Tetragonal ZrAlSe from first principles

ZrAlSe was built from ZrGaSe (P4/nmm) by replacing Ga by Al.

How was it computed?
The geometry is from r2SCAN (our DFT code, 500 eV cutoff) under symmetry constraints. Values from PBEsol (our DFT code) follow a separate relaxation.

Computing times, on virtual CPUs of a shared Intel Xeon server
Method | k-points | One run
r2SCAN (our DFT code) | 10×10×5 | 52 s on 1 CPU
PBEsol (our DFT code) | 10×10×5 | 35 s on 1 CPU
SCAN+rVV10 (VASP) | 10×10×5 | not given
SCAN (GPAW) | 10×10×5 | not given
HSE06 (our DFT code) | 8×8×4 | 60 s on 4 CPUs
HISS (our DFT code) | 8×8×4 | 63 s on 4 CPUs
One run is the wall time to compute the 6-atom cell from scratch, at fixed geometry with those k-points, plus any analysis of its bands, orbitals and charges, which differs between methods.

The plasma energy is the unscreened one, from the bands' slopes on the Fermi surface, which was sampled on a fine grid of its own, and not on the k-mesh. It is not the plasmon's energy, which is shifted by transitions between bands. Among metals that have been measured, Drude fits to optical data mostly come within 10% of such values for simple and noble metals. They are up to about 40% lower for transition metals and their compounds, and lower still for strongly correlated ones. The mean over directions is a root mean square, and can be far from the value in any one direction: here the values in the basal plane and along c differ by a factor of up to 3.4. The product ρλ of resistivity and mean free path follows from the Fermi surface alone, which was sampled on a fine grid of its own, and not on the k-mesh. It assumes one mean free path λ for all electrons, and gives neither ρ nor λ by itself. The smaller it is, the less resistivity a thin film's or wire's surfaces add. As a guide to real films it is rough: among metals that have been measured, fits to resistivity against thickness match it for some, and are larger for most, at times tenfold. The mean over directions is a harmonic one, and can be far from the value in any one direction: here the values in the basal plane and along c differ by a factor of up to 4.7. The k-mesh alone can make changes of about 3% in the density of states, so its trend here is hardly resolved.

Where are the atoms?
The crystal is tetragonal (P4/nmm). Its primitive cell in JSON:
{"lattice_angstrom": [[3.7038, 0.0, 0.0], [0.0, 3.7038, 0.0], [0.0, 0.0, 8.6983]], "species": ["Al", "Al", "Se", "Se", "Zr", "Zr"], "fractional": [[0.0, 0.0, 0.0], [0.5, 0.5, 0.0], [0.5, 0.0, 0.6203], [0.0, 0.5, 0.3797], [0.5, 0.0, 0.2757], [0.0, 0.5, 0.7243]]}

What does the calculation predict?
Method | Formation energy (eV/atom) | Volume per atom (Å³) | Drude plasma energy (mean over directions), in eV | Resistivity times mean free path, ρλ (mean over directions), in 10⁻¹⁶ Ω m²
r2SCAN | −0.979 | 19.89 | 4.21 | 18.7
PBEsol | −0.906 | 19.26 | 4.12 | 17.9

It has no band gap in r2SCAN. It has none in HSE06 or HISS either.

What is known of its stability?
At 0 K, PBEsol finds almost no stiffness against one strain.